Computed properties of Zn4InPbSi2As8 (Amm2)

This crystal was built from Zn2InSiAs4 (I-42m) by replacing 50% of the In by Pb in an ordered pattern.

How was it computed?
We optimised the atoms and lattice with plane-wave r2SCAN in VASP, keeping the symmetry. For comparison we relaxed it with PBEsol (VASP) and the machine-learned potential PET-OMat-S.

Computing times, on virtual CPUs of a shared AMD EPYC server
Method | k-points | One run
r2SCAN (VASP) | 5×5×4 | not given
r2SCAN (GPAW) | 5×5×4 | 41 min on 8 CPUs
PBEsol (VASP) | 5×5×4 | not given
TASK (VASP) | 5×5×4 | not given
revTPSS (VASP) | 5×5×4 | not given
PET-OMat-S | n/a | under 1 s on 1 CPU
One run is the wall time to compute the 16-atom cell from scratch, at fixed geometry with those k-points, plus any analysis of its bands, orbitals and charges, which differs between methods.

The density of states is a broadened average over interpolated bands, and can be 20% or more from the value at the Fermi level itself.

Where are the atoms?
data_Zn4InPbSi2As8
_symmetry_space_group_name_H-M 'Amm2'
_symmetry_Int_Tables_number 38
_cell_length_a 8.112
_cell_length_b 8.137
_cell_length_c 11.393
_cell_angle_alpha 90
_cell_angle_beta 90
_cell_angle_gamma 90
loop_
_atom_site_label
_atom_site_fract_x
_atom_site_fract_y
_atom_site_fract_z
Si1 0 0 0.4973
Si2 0.5 0 0.0029
Zn1 0.2528 0.246 0.2505
As1 0 0.2772 0.1331
As2 0.5 0.2304 0.1285
As3 0.2777 0 0.8662
As4 0.2304 0 0.3711
Pb1 0 0 0.9998
In1 0.5 0 0.5

What does the calculation predict?
Property | r2SCAN | PBEsol | PET-OMat-S
Formation energy (eV/atom) | −0.221 | −0.092 | −0.134
Volume per atom (Å³) | 23.50 | 23.31 | 24.39
Bulk modulus (GPa) | n/a | n/a | 57
Density of states within 0.4 eV of E_F (states/eV per atom) | 0.30 | 0.30 | n/a

It has no band gap in r2SCAN, and the states at the Fermi level are mainly As p.

What is known of its stability?
At 0 K, PET-OMat-S finds no imaginary vibration at the zone centre.